Relaxed structures: CsAg3Se2

In CsAg3Se2, one Ag atom in 18 (next to 6 Ag and 3 Se) was replaced by Mg, Zn or Cd. All runs used one cell of 36 atoms, in which the atoms and the lattice relaxed.

CsAg3Se2 (C2/m), relaxed in r2SCAN+D3(BJ)-ATM:
{"group": "C2/m", "cell": {"a": 16.615, "b": 4.391, "c": 9.185, "beta": 112.22}, "sites": [["Ag", "4i", 0.0577, 0, 0.4054], ["Ag", "4i", 0.0875, 0.5, 0.6356], ["Ag", "4i", 0.1889, 0.5, 0.4416], ["Cs", "4i", 0.1376, 0, 0.0458], ["Se", "4i", 0.0233, 0.5, 0.2258], ["Se", "4i", 0.1946, 0, 0.6871]]}

Mg substituting for Ag (next to 6 Ag and 3 Se) in CsAg3Se2 (C2/m), 1 in 18, relaxed in r2SCAN:
36
Lattice="3.4798 0 -8.6106 -8.3871 6.6796 -0.0233 8.3871 6.6796 0.0233" pbc="T T T"
Cs -2.816 6.645 -8.308
Cs 5.571 8.941 -8.285
Cs 5.61 4.453 -8.162
Se 3.137 2.217 -6.632
Se 3.137 6.689 -6.632
Se 2.796 11.133 -6.541
Se -0.955 4.453 -5.971
Se 7.549 6.567 -5.879
Se -0.838 9.019 -5.903
Ag 0.81 2.413 -5.424
Ag 0.81 6.493 -5.424
Mg 0.574 11.133 -5.239
Ag 3.174 4.453 -5.082
Ag -5.404 6.716 -5.088
Ag 2.983 8.869 -5.064
Ag -3.394 4.453 -5.023
Ag 5.173 6.977 -4.771
Ag -3.214 8.609 -4.794
Ag 6.331 4.453 -4.076
Ag -1.552 2.601 -3.789
Ag -1.552 6.305 -3.789
Ag 0.37 8.594 -3.551
Ag 8.758 6.992 -3.527
Ag 0.765 4.453 -3.347
Ag 2.763 2.265 -3.137
Ag 2.763 6.641 -3.137
Ag 2.961 11.133 -3.053
Se -3.966 6.714 -2.726
Se 4.421 8.872 -2.703
Se 4.288 4.453 -2.522
Se 0.392 11.133 -2.522
Se 0.386 2.255 -1.842
Se 0.386 6.651 -1.842
Cs -2.112 8.899 -0.468
Cs 6.275 6.687 -0.444
Cs -2.131 4.453 -0.316

Mg substituting for Ag (next to 6 Ag and 3 Se) in CsAg3Se2 (C2/m), 1 in 18, relaxed in PBEsol:
36
Lattice="3.4388 0 -8.4393 -8.2207 6.547 0.0045 8.2207 6.547 -0.0045" pbc="T T T"
Cs -2.708 6.51 -8.079
Cs 5.513 8.766 -8.084
Cs 5.548 4.365 -8.009
Se 3.078 2.199 -6.564
Se 3.078 6.53 -6.564
Se 2.853 10.912 -6.523
Se -0.847 4.365 -5.805
Se 7.414 6.47 -5.76
Se -0.806 8.806 -5.755
Ag 0.783 2.24 -5.349
Ag 0.783 6.49 -5.349
Mg 0.66 10.912 -5.135
Ag 3.16 4.365 -5
Ag -5.3 6.57 -5.029
Ag 2.921 8.706 -5.033
Ag -3.261 4.365 -4.834
Ag 5.041 6.761 -4.708
Ag -3.18 8.515 -4.704
Ag 6.323 4.365 -3.891
Ag -1.519 6.333 -3.696
Ag 6.702 8.943 -3.7
Ag 0.653 4.365 -3.362
Ag 8.73 6.75 -3.401
Ag 0.509 8.526 -3.397
Ag 2.695 2.206 -3.08
Ag 2.695 6.523 -3.08
Ag 2.791 10.912 -3.083
Se -3.911 6.562 -2.666
Se 4.31 8.714 -2.671
Se 4.178 4.365 -2.495
Se 0.328 10.912 -2.247
Se 0.388 2.226 -1.785
Se 0.388 6.503 -1.785
Cs 6.125 6.573 -0.472
Cs -2.096 8.703 -0.467
Cs -2.12 4.365 -0.345

Zn substituting for Ag (next to 6 Ag and 3 Se) in CsAg3Se2 (C2/m), 1 in 18, relaxed in r2SCAN:
36
Lattice="3.47 0 -8.6622 -8.3337 6.61 -0.0105 8.3337 6.61 0.0105" pbc="T T T"
Cs 5.553 4.407 -8.327
Cs -2.758 6.603 -8.269
Cs 5.576 8.82 -8.259
Se 3.097 2.198 -6.711
Se 3.097 6.616 -6.711
Se 2.763 11.017 -6.519
Se 7.545 6.498 -5.95
Se -0.788 8.926 -5.961
Se -0.925 4.407 -5.937
Zn 0.495 11.017 -5.705
Ag 0.763 2.228 -5.46
Ag 0.763 6.586 -5.46
Ag 2.961 4.407 -5.177
Ag -5.224 6.683 -5.119
Ag 3.11 8.74 -5.109
Ag -3.266 4.407 -4.751
Ag 5.115 6.533 -4.818
Ag -3.218 8.89 -4.828
Ag 6.763 4.407 -3.755
Ag -1.596 6.582 -3.815
Ag 6.738 8.841 -3.805
Ag 0.512 4.407 -3.496
Ag 8.838 6.617 -3.515
Ag 0.505 8.806 -3.526
Ag 2.73 2.233 -3.183
Ag 2.73 6.58 -3.183
Ag 2.705 11.017 -3.211
Se 4.352 4.407 -2.732
Se -3.995 6.611 -2.721
Se 4.339 8.813 -2.71
Se 0.394 2.185 -1.966
Se 0.394 6.628 -1.966
Se 0.411 11.017 -1.978
Cs -2.111 8.788 -0.453
Cs -2.132 4.407 -0.388
Cs 6.223 6.635 -0.442

Zn substituting for Ag (next to 6 Ag and 3 Se) in CsAg3Se2 (C2/m), 1 in 18, relaxed in PBEsol:
36
Lattice="3.4123 0 -8.4849 -8.1607 6.4897 0.0035 8.1607 6.4897 -0.0035" pbc="T T T"
Cs 5.485 4.326 -8.138
Cs -2.653 6.497 -8.071
Cs 5.508 8.646 -8.075
Se 3.047 2.173 -6.62
Se 3.047 6.48 -6.62
Se 2.802 10.816 -6.527
Se -0.853 4.326 -5.819
Se 7.405 6.38 -5.818
Se -0.755 8.763 -5.815
Ag 0.759 2.153 -5.369
Ag 0.759 6.5 -5.369
Zn 0.658 10.816 -5.358
Ag 2.942 4.326 -5.073
Ag -5.16 6.549 -5.052
Ag 3.001 8.594 -5.055
Ag -3.22 4.326 -4.733
Ag 5.012 6.442 -4.74
Ag -3.149 8.701 -4.736
Ag -1.562 6.468 -3.751
Ag 6.599 8.675 -3.755
Ag 6.624 4.326 -3.686
Ag 0.487 4.326 -3.421
Ag 8.684 6.474 -3.411
Ag 0.523 8.668 -3.408
Ag 2.589 10.816 -3.191
Ag 2.669 2.176 -3.106
Ag 2.669 6.477 -3.106
Se 4.237 4.326 -2.665
Se -3.926 6.474 -2.674
Se 4.235 8.669 -2.677
Se 0.375 2.151 -1.891
Se 0.375 6.502 -1.891
Se 0.371 10.816 -1.82
Cs -2.104 4.326 -0.4
Cs 6.049 6.526 -0.446
Cs -2.111 8.617 -0.442

Cd substituting for Ag (next to 6 Ag and 3 Se) in CsAg3Se2 (C2/m), 1 in 18, relaxed in r2SCAN:
36
Lattice="3.5025 0 -8.6707 -8.3643 6.6087 0.0084 8.3643 6.6087 -0.0084" pbc="T T T"
Cs 5.588 4.406 -8.294
Cs -2.719 6.632 -8.277
Cs 5.645 8.789 -8.285
Se 3.073 11.015 -6.8
Se 3.104 2.206 -6.68
Se 3.104 6.606 -6.68
Se -0.866 4.406 -5.943
Se 7.51 6.587 -5.945
Se -0.854 8.833 -5.937
Ag 0.763 2.191 -5.49
Ag 0.763 6.62 -5.49
Cd 0.76 11.015 -5.444
Ag -5.31 6.612 -5.155
Ag 3.055 8.809 -5.163
Ag 3.042 4.406 -5.14
Ag -3.286 4.406 -4.862
Ag 5.121 6.569 -4.813
Ag -3.244 8.852 -4.805
Ag -1.606 6.591 -3.851
Ag 6.758 8.829 -3.859
Ag 6.733 4.406 -3.694
Ag 0.454 4.406 -3.542
Ag 8.92 6.611 -3.488
Ag 0.555 8.809 -3.48
Ag 2.738 2.181 -3.177
Ag 2.738 6.63 -3.177
Ag 2.715 11.015 -3.224
Se 4.368 8.824 -2.757
Se 4.307 4.406 -2.713
Se -3.996 6.596 -2.749
Se 0.394 2.211 -1.992
Se 0.394 6.6 -1.992
Se 0.38 11.015 -1.91
Cs -2.127 4.406 -0.394
Cs 6.219 6.661 -0.44
Cs -2.145 8.759 -0.432

Cd substituting for Ag (next to 6 Ag and 3 Se) in CsAg3Se2 (C2/m), 1 in 18, relaxed in PBEsol:
36
Lattice="3.4441 0 -8.4785 -8.2218 6.4969 0.0094 8.2218 6.4969 -0.0094" pbc="T T T"
Cs 5.518 4.331 -8.096
Cs -2.648 6.515 -8.086
Cs 5.573 8.645 -8.096
Se 3.05 10.828 -6.696
Se 3.061 2.167 -6.586
Se 3.061 6.496 -6.586
Se -0.834 4.331 -5.814
Se 7.379 6.496 -5.814
Se -0.843 8.664 -5.805
Ag 0.771 2.159 -5.375
Ag 0.771 6.504 -5.375
Cd 0.767 10.828 -5.331
Ag -5.226 6.501 -5.059
Ag 2.996 8.659 -5.069
Ag 2.977 4.331 -5.049
Ag -3.227 4.331 -4.757
Ag 5.016 6.463 -4.708
Ag -3.205 8.696 -4.699
Ag -1.57 6.486 -3.763
Ag 6.652 8.673 -3.772
Ag 6.63 4.331 -3.64
Ag 0.456 4.331 -3.434
Ag 8.752 6.503 -3.395
Ag 0.53 8.657 -3.386
Ag 2.672 2.152 -3.097
Ag 2.672 6.51 -3.097
Ag 2.672 10.828 -3.128
Se -3.936 6.489 -2.68
Se 4.286 8.671 -2.689
Se 4.233 4.331 -2.65
Se 0.378 2.173 -1.891
Se 0.378 6.49 -1.891
Se 0.374 10.828 -1.831
Cs -2.109 4.331 -0.397
Cs 6.095 6.542 -0.44
Cs -2.127 8.618 -0.43

Cd substituting for Ag (next to 6 Ag and 3 Se) in CsAg3Se2 (C2/m), 1 in 18, relaxed in r2SCAN+D3(BJ)-ATM:
36
Lattice="3.47 0 -8.6085 -8.3041 6.5499 0.0012 8.3041 6.5499 -0.0012" pbc="T T T"
Cs 5.56 4.367 -8.242
Cs -2.684 6.572 -8.228
Cs 5.62 8.711 -8.23
Se 3.069 10.917 -6.785
Se 3.094 2.184 -6.663
Se 3.094 6.55 -6.663
Se -0.859 4.367 -5.914
Se 7.451 6.527 -5.913
Se -0.853 8.756 -5.912
Ag 0.768 2.168 -5.46
Ag 0.768 6.565 -5.46
Cd 0.774 10.917 -5.413
Ag 3 4.367 -5.113
Ag -5.281 6.551 -5.131
Ag 3.023 8.732 -5.132
Ag -3.268 4.367 -4.826
Ag 5.073 6.504 -4.772
Ag -3.231 8.78 -4.771
Ag -1.594 6.544 -3.834
Ag 6.71 8.739 -3.835
Ag 6.698 4.367 -3.673
Ag 0.446 4.367 -3.509
Ag 8.851 6.546 -3.447
Ag 0.547 8.737 -3.446
Ag 2.678 10.917 -3.184
Ag 2.699 2.163 -3.145
Ag 2.699 6.57 -3.145
Se 4.276 4.367 -2.686
Se -3.971 6.537 -2.721
Se 4.333 8.746 -2.722
Se 0.37 2.19 -1.948
Se 0.37 6.543 -1.948
Se 0.358 10.917 -1.853
Cs -2.132 4.367 -0.387
Cs 6.152 6.6 -0.422
Cs -2.152 8.683 -0.421
